Relaxed structures: FeNi2

The Fe and Ni atoms of FeNi2 were arranged in different patterns on the sites that they share. All patterns used one cell of 6 atoms, and the atoms and the lattice relaxed.

FeNi2 (Cmmm), spin-polarized, relaxed in PBE (VASP):
{"group": "Cmmm", "cell": {"a": 3.535, "b": 10.668, "c": 3.558}, "sites": [["Fe", "4i", 0, 0.1653, 0], ["Ni", "2b", 0, 0.5, 0], ["Ni", "2d", 0, 0, 0.5], ["Ni", "4j", 0, 0.3339, 0.5]]}
